Relaxed structures: Sn

Films of Sn with (0001) faces were cut to different thicknesses. Hydrogen caps every broken bond. The in-plane lattice was held at the bulk's, and all atoms relaxed.

The (0001) surface of Sn (P63/mmc), 3.9 Å film, hydrogen-capped, relaxed in PBE (Quantum ESPRESSO):
4
Lattice="4.6885 0 0 -2.3442 4.0603 0 0 0 17.4645" pbc="T T F"
H 2.344 1.353 6.579
Sn 2.344 1.353 8.315
Sn 0 2.707 9.149
H 0 2.707 10.886

The (0001) surface of Sn (P63/mmc), 11.6 Å film, hydrogen-capped, relaxed in PBE (Quantum ESPRESSO):
8
Lattice="4.6885 0 0 -2.3442 4.0603 0 0 0 25.1723" pbc="T T F"
H 2.344 1.353 6.576
Sn 2.344 1.353 8.32
Sn 0 2.707 9.227
Sn 0 2.707 12.102
Sn 2.344 1.353 13.07
Sn 2.344 1.353 15.945
Sn 0 2.707 16.852
H 0 2.707 18.597
